Relaxed structures: PtSBr2

Biaxial strain was applied to PtSBr2 in the (100) plane. Positive strain is tensile. Indices refer to the conventional cell of the ordered crystal (P21/m). The atoms and the rest of the lattice relaxed, so that the only stress is the imposed one.

PtSBr2 (P21/m), relaxed in LDA (our DFT code):
{"group": "P2_1/m", "cell": {"a": 7.106, "b": 3.493, "c": 7.418, "beta": 102.24}, "sites": [["Br", "2e", 0.1821, 0.25, 0.3867], ["Br", "2e", 0.4424, 0.75, 0.7796], ["Pt", "2e", 0.0196, 0.25, 0.7977], ["S", "2e", 0.1971, 0.75, 0.9444]]}

PtSBr2 (P21/m), relaxed in vdW-DF-C09 (SIESTA):
{"group": "P2_1/m", "cell": {"a": 7.227, "b": 3.535, "c": 7.286, "beta": 101.58}, "sites": [["Br", "2e", 0.2259, 0.75, 0.5566], ["Br", "2e", 0.3952, 0.75, 0.1774], ["Pt", "2e", 0.2023, 0.25, 0.9748], ["S", "2e", 0.0449, 0.75, 0.8006]]}

PtSBr2 (P21/m), -2% biaxial strain in the (100) plane, relaxed in r2SCAN+rVV10 (our DFT code):
{"group": "P2_1/m", "cell": {"a": 7.471, "b": 3.423, "c": 7.733, "beta": 99.53}, "sites": [["Br", "2e", 0.2287, 0.75, 0.561], ["Br", "2e", 0.366, 0.75, 0.1719], ["Pt", "2e", 0.2095, 0.25, 0.963], ["S", "2e", 0.0799, 0.75, 0.7939]]}

PtSBr2 (P21/m), -2% biaxial strain in the (100) plane, relaxed in rVV10 (VASP):
{"group": "P2_1/m", "cell": {"a": 7.632, "b": 3.485, "c": 7.646, "beta": 100.37}, "sites": [["Br", "2e", 0.2263, 0.75, 0.553], ["Br", "2e", 0.3786, 0.75, 0.1848], ["Pt", "2e", 0.2137, 0.25, 0.9704], ["S", "2e", 0.08, 0.75, 0.7971]]}

PtSBr2 (P21/m), -2% biaxial strain in the (100) plane, relaxed in LDA (our DFT code):
{"group": "P2_1/m", "cell": {"a": 7.244, "b": 3.423, "c": 7.268, "beta": 100.57}, "sites": [["Br", "2e", 0.1822, 0.25, 0.3875], ["Br", "2e", 0.4468, 0.75, 0.7768], ["Pt", "2e", 0.0239, 0.25, 0.7934], ["S", "2e", 0.1991, 0.75, 0.9386]]}

PtSBr2 (P21/m), -1% biaxial strain in the (100) plane, relaxed in r2SCAN+rVV10 (our DFT code):
{"group": "P2_1/m", "cell": {"a": 7.547, "b": 3.458, "c": 7.656, "beta": 100.06}, "sites": [["Br", "2e", 0.2262, 0.75, 0.5621], ["Br", "2e", 0.3671, 0.75, 0.1728], ["Pt", "2e", 0.2085, 0.25, 0.966], ["S", "2e", 0.0782, 0.75, 0.7962]]}

PtSBr2 (P21/m), -1% biaxial strain in the (100) plane, relaxed in rVV10 (VASP):
{"group": "P2_1/m", "cell": {"a": 7.57, "b": 3.52, "c": 7.709, "beta": 101.02}, "sites": [["Br", "2e", 0.1859, 0.25, 0.3795], ["Br", "2e", 0.4461, 0.75, 0.7754], ["Pt", "2e", 0.027, 0.25, 0.7869], ["S", "2e", 0.2013, 0.75, 0.9211]]}

PtSBr2 (P21/m), -1% biaxial strain in the (100) plane, relaxed in LDA (our DFT code):
{"group": "P2_1/m", "cell": {"a": 7.177, "b": 3.458, "c": 7.342, "beta": 101.33}, "sites": [["Br", "2e", 0.1818, 0.25, 0.3869], ["Br", "2e", 0.445, 0.75, 0.7783], ["Pt", "2e", 0.022, 0.25, 0.7954], ["S", "2e", 0.1981, 0.75, 0.9411]]}

PtSBr2 (P21/m), +1% biaxial strain in the (100) plane, relaxed in r2SCAN+rVV10 (our DFT code):
{"group": "P2_1/m", "cell": {"a": 7.503, "b": 3.528, "c": 7.697, "beta": 101.21}, "sites": [["Br", "2e", 0.1744, 0.25, 0.3686], ["Br", "2e", 0.4347, 0.75, 0.778], ["Pt", "2e", 0.0282, 0.25, 0.7946], ["S", "2e", 0.1996, 0.75, 0.9262]]}

PtSBr2 (P21/m), +1% biaxial strain in the (100) plane, relaxed in rVV10 (VASP):
{"group": "P2_1/m", "cell": {"a": 7.428, "b": 3.591, "c": 7.863, "beta": 102.29}, "sites": [["Br", "2e", 0.1879, 0.25, 0.3807], ["Br", "2e", 0.4433, 0.75, 0.7785], ["Pt", "2e", 0.0214, 0.25, 0.7888], ["S", "2e", 0.1978, 0.75, 0.9237]]}

PtSBr2 (P21/m), +1% biaxial strain in the (100) plane, relaxed in LDA (our DFT code):
{"group": "P2_1/m", "cell": {"a": 7.036, "b": 3.528, "c": 7.489, "beta": 103.12}, "sites": [["Br", "2e", 0.1818, 0.25, 0.3861], ["Br", "2e", 0.4396, 0.75, 0.7806], ["Pt", "2e", 0.0177, 0.25, 0.8004], ["S", "2e", 0.1963, 0.75, 0.9482]]}

PtSBr2 (P21/m), +2% biaxial strain in the (100) plane, relaxed in r2SCAN+rVV10 (our DFT code):
{"group": "P2_1/m", "cell": {"a": 7.424, "b": 3.562, "c": 7.772, "beta": 101.85}, "sites": [["Br", "2e", 0.175, 0.25, 0.369], ["Br", "2e", 0.4322, 0.75, 0.7798], ["Pt", "2e", 0.0252, 0.25, 0.7971], ["S", "2e", 0.1976, 0.75, 0.9298]]}

PtSBr2 (P21/m), +2% biaxial strain in the (100) plane, relaxed in rVV10 (VASP):
{"group": "P2_1/m", "cell": {"a": 7.355, "b": 3.627, "c": 7.941, "beta": 102.98}, "sites": [["Br", "2e", 0.189, 0.25, 0.381], ["Br", "2e", 0.4414, 0.75, 0.7798], ["Pt", "2e", 0.0186, 0.25, 0.7902], ["S", "2e", 0.1961, 0.75, 0.9257]]}

PtSBr2 (P21/m), +2% biaxial strain in the (100) plane, relaxed in LDA (our DFT code):
{"group": "P2_1/m", "cell": {"a": 6.965, "b": 3.563, "c": 7.564, "beta": 104.1}, "sites": [["Br", "2e", 0.1819, 0.25, 0.3856], ["Br", "2e", 0.4362, 0.75, 0.7815], ["Pt", "2e", 0.0156, 0.25, 0.8031], ["S", "2e", 0.1956, 0.75, 0.9524]]}

PtSBr2 (P21/m), +2% biaxial strain in the (100) plane, relaxed in vdW-DF-C09 (SIESTA):
{"group": "P2_1/m", "cell": {"a": 7.142, "b": 3.605, "c": 7.365, "beta": 103.28}, "sites": [["Br", "2e", 0.1763, 0.25, 0.3939], ["Br", "2e", 0.4395, 0.75, 0.7762], ["Pt", "2e", 0.023, 0.25, 0.8024], ["S", "2e", 0.1992, 0.75, 0.9617]]}

PtSBr2 (P21/m), +2% biaxial strain in the (100) plane, other dimensions held, relaxed in r2SCAN+rVV10 (our DFT code):
{"group": "P2_1/m", "cell": {"a": 7.586, "b": 3.562, "c": 7.776, "beta": 100.84}, "sites": [["Br", "2e", 0.1686, 0.25, 0.3617], ["Br", "2e", 0.4315, 0.75, 0.7776], ["Pt", "2e", 0.0302, 0.25, 0.7965], ["S", "2e", 0.1989, 0.75, 0.9248]]}

PtSBr2 (P21/m), +2% biaxial strain in the (100) plane, other dimensions held, relaxed in rVV10 (VASP):
{"group": "P2_1/m", "cell": {"a": 7.508, "b": 3.627, "c": 7.943, "beta": 101.85}, "sites": [["Br", "2e", 0.1832, 0.25, 0.3739], ["Br", "2e", 0.4406, 0.75, 0.778], ["Pt", "2e", 0.0229, 0.25, 0.7896], ["S", "2e", 0.1966, 0.75, 0.9208]]}

PtSBr2 (P21/m), +2% biaxial strain in the (100) plane, other dimensions held, relaxed in LDA (our DFT code):
{"group": "P2_1/m", "cell": {"a": 7.11, "b": 3.563, "c": 7.565, "beta": 102.45}, "sites": [["Br", "2e", 0.1756, 0.25, 0.3775], ["Br", "2e", 0.4361, 0.75, 0.78], ["Pt", "2e", 0.0196, 0.25, 0.8031], ["S", "2e", 0.1951, 0.75, 0.9465]]}
